Trigonal Ga6Se3S2 from first principles

Ga6Se3S2 was built from In6Se3S2 (R-3m) by replacing In by Ga.

How was it computed?
The geometry is from r2SCAN (VASP, 450 eV cutoff) under symmetry constraints. Values from PBEsol (VASP) and the machine-learned potential PET-OMat-S follow a separate relaxation.

Computing times, on virtual CPUs of a shared Intel Xeon server
Method | k-points | One run
r2SCAN (VASP) | 10×10×10 | 3.3 min on 16 CPUs
PBEsol (VASP) | 10×10×10 | 3.5 min on 8 CPUs
PET-OMat-S | n/a | under 1 s on 1 CPU
One run is the wall time to compute the 11-atom cell from scratch, at fixed geometry with those k-points, plus any analysis of its bands, orbitals and charges, which differs between methods.

The formation energy's elemental references include the S8 molecule. The density of states is a broadened average over interpolated bands, and can be 20% or more from the value at the Fermi level itself.

Where are the atoms?
data_Ga6Se3S2
_symmetry_space_group_name_H-M 'R-3m'
_symmetry_Int_Tables_number 166
_cell_length_a 3.762
_cell_length_b 3.762
_cell_length_c 55.901
_cell_angle_alpha 90
_cell_angle_beta 90
_cell_angle_gamma 120
loop_
_atom_site_label
_atom_site_fract_x
_atom_site_fract_y
_atom_site_fract_z
S1 0 0 0.4593
Se1 0 0 0
Se2 0 0 0.2796
Ga1 0 0 0.0953
Ga2 0 0 0.1828
Ga3 0 0 0.3633

What is known of its stability?
At 0 K, PET-OMat-S finds no imaginary vibration in a supercell of 44 atoms.

What does the calculation predict?
Property | r2SCAN | PBEsol | PET-OMat-S
Formation energy (eV/atom) | −0.370 | −0.369 | −0.349
Volume per atom (Å³) | 20.76 | 19.30 | 20.89
Bulk modulus (GPa) | n/a | n/a | 42
Density of states within 0.4 eV of E_F (states/eV per atom) | 0.18 | 0.33 | n/a

It has no band gap in r2SCAN, and the states at the Fermi level are mainly Ga s and Se p.